CaBF5 (C2/c)

CaBF5 was derived from ZnBF5 (C2/c) by replacing Zn by Ca. Relaxed with PBEsol (VASP) in place of PBEsol (our DFT code), this cell has proportions that differ by 5%, so its geometry is uncertain.

Our DFT code relaxed the cell in r2SCAN, with our DFT code's soft PAW datasets, plane waves to 500 eV, Gaussian smearing of 0.02 eV. That geometry also served for the hybrid HSE06 (our DFT code). A copy was also relaxed with PBEsol (our DFT code).

Computing times, on virtual CPUs of a shared AMD EPYC server
Method | k-points | One run
r2SCAN (our DFT code) | 5×5×4 | 58 s on 1 CPU
PBEsol (our DFT code) | 5×5×4 | 42 s on 1 CPU
MS1 (VASP) | 5×5×4 | not given
r2SCAN (our DFT code, second run) | 5×5×4 | 25 s on 1 CPU
DD-r2SCANH (our DFT code) | 3×3×2 | 89 s on 1 CPU
HSE06 (our DFT code) | 3×3×2 | 42 s on 1 CPU
One run is the wall time to compute the 14-atom cell from scratch, at fixed geometry with those k-points, plus any analysis of its bands, orbitals and charges, which differs between methods. One run of DD-r2SCANH (our DFT code) leaves out the run for its permittivity. Semilocal runs correct the energies, forces and stresses of HSE06 (our DFT code) for a coarse k-mesh, and a single run's time leaves them out.

The HSE06 k-mesh is coarse, which can put its gap about 0.05 eV off.

data_CaBF5
_symmetry_space_group_name_H-M 'C2/c'
_symmetry_Int_Tables_number 15
_cell_length_a 8.113
_cell_length_b 7.529
_cell_length_c 7.992
_cell_angle_alpha 90
_cell_angle_beta 118.89
_cell_angle_gamma 90
loop_
_atom_site_label
_atom_site_fract_x
_atom_site_fract_y
_atom_site_fract_z
B1 0 0.1437 0.75
F1 0 0.3343 0.25
F2 0.3665 0.4642 0.1035
F3 0.4097 0.2504 0.3242
Ca1 0.25 0.75 0

Property | r2SCAN | HSE06 | PBEsol
Band gap (eV) | 7.70 | 9.01 | 6.99
Formation energy (eV/atom) | −3.554 | n/a | −3.346
Volume per atom (Å³) | 15.26 | n/a | 16.19
Mean static permittivity | 4.5 | n/a | 4.4
Bulk modulus (GPa) | n/a | n/a | 15
Harmonic-mean electron mass (m_e) | 0.660 | 0.656 | 0.679

In r2SCAN the gap is direct; the valence edge is mainly F p. In VASP, PBEsol gives a volume per atom of 15.60 Å³ (while in our DFT code it gives 16.19 Å³). The hybrid DD-r2SCANH in our DFT code disagrees on the band gap, giving 13.52 eV. Local-orbital LDA in the program CP2K disagrees on the volume per atom, giving 13.79 Å³.

At 0 K, r2SCAN finds no imaginary vibration at the zone centre, though the machine-learned potential SevenNet-0 finds almost no stiffness against one strain.